Relaxed structures: ZnCO3

One point defect at a time was put into ZnCO3: Zn vacancy; O interstitial. The perfect cell has 40 atoms. Its lattice was held, and the atoms relaxed.

A neutral Zn vacancy in ZnCO3 (R-3c), 40-atom cell, spin-polarized, relaxed in r2SCAN (VASP):
{"group": "R-3", "cell": {"a": 9.322, "c": 14.953}, "sites": [["C", "6c", 0, 0, 0.2522], ["C", "18f", 0.0003, 0.4967, 0.7529], ["O", "18f", 0.0007, 0.6355, 0.7482], ["O", "18f", 0.0008, 0.1386, 0.7473], ["O", "18f", 0.0254, 0.8336, 0.5834], ["O", "18f", 0.028, 0.1992, 0.0944], ["Zn", "3b", 0, 0, 0.5], ["Zn", "9d", 0, 0.5, 0.5], ["Zn", "9e", 0, 0.5, 0]]}

A neutral O interstitial in ZnCO3 (R-3c), 40-atom cell, relaxed in r2SCAN (VASP):
41
Lattice="4.6612 2.6911 4.9844 0 5.3822 -4.9844 -4.6612 2.6911 4.9844" pbc="T T T"
Zn -2.36 6.675 -2.327
O 1.318 5.377 -1.277
O -0.615 4.258 -1.2
C 0.028 5.373 -1.233
O -0.61 6.497 -1.229
Zn -0.045 0.057 0.029
Zn 0.022 8.065 0.012
O -1.839 2.248 1.079
O 0.738 1.634 1.235
O -1.706 5.602 1.23
O 3.055 5.599 1.196
O -3.623 6.747 1.238
C -2.333 6.728 1.242
O 1.091 6.694 1.231
C 2.386 6.697 1.236
C 0.393 2.84 1.281
O -0.852 3.234 1.335
O 1.113 3.877 1.35
O -1.667 7.83 1.26
O 3.014 7.811 1.287
Zn 0.01 5.396 2.441
Zn -2.26 9.392 2.514
C 2.343 4.024 3.705
O 3.634 4.028 3.675
O 1.685 5.13 3.651
O -2.967 5.175 3.72
O -0.607 6.957 3.681
C 0.018 8.081 3.731
O -2.983 2.944 3.822
O 1.719 2.896 3.781
C -2.327 4.053 3.77
O -1.039 4.055 3.773
O 1.307 8.066 3.765
O -0.617 9.19 3.751
Zn 2.236 6.679 4.923
Zn -2.189 6.753 4.883
C -0.026 5.329 6.23
O -1.311 5.354 6.22
O 0.616 6.455 6.209
O 0.57 4.194 6.262
Zn 0.02 8.059 7.453

A neutral O interstitial in ZnCO3 (R-3c), 40-atom cell, relaxed in PBEsol (VASP):
41
Lattice="4.6651 2.6934 4.9603 0 5.3868 -4.9603 -4.6651 2.6934 4.9603" pbc="T T T"
Zn -2.361 6.686 -2.307
O 1.319 5.381 -1.27
O -0.621 4.26 -1.196
C 0.025 5.377 -1.226
O -0.612 6.505 -1.219
Zn -0.048 0.054 0.033
Zn 0.026 8.072 0.013
O -1.841 2.258 1.078
O 0.745 1.626 1.232
O -1.706 5.6 1.223
O 3.059 5.605 1.186
O -3.627 6.75 1.233
C -2.333 6.73 1.236
O 1.089 6.701 1.226
C 2.386 6.705 1.229
C 0.4 2.836 1.275
O -0.847 3.235 1.317
O -1.664 7.834 1.254
O 3.015 7.824 1.28
O 1.121 3.878 1.355
Zn 0.01 5.394 2.428
Zn -2.262 9.399 2.5
O 1.685 5.136 3.634
C 2.346 4.027 3.69
O 3.64 4.031 3.658
O -1.04 4.055 3.748
O -2.971 5.184 3.704
O -0.608 6.961 3.66
C 0.016 8.089 3.709
O 1.308 8.074 3.743
O -0.62 9.201 3.728
O -2.992 2.947 3.811
O 1.722 2.896 3.767
C -2.332 4.057 3.754
Zn 2.228 6.687 4.898
Zn -2.191 6.763 4.856
O 0.579 4.202 6.225
C -0.025 5.336 6.196
O -1.314 5.357 6.186
O 0.614 6.467 6.179
Zn 0.016 8.069 7.419
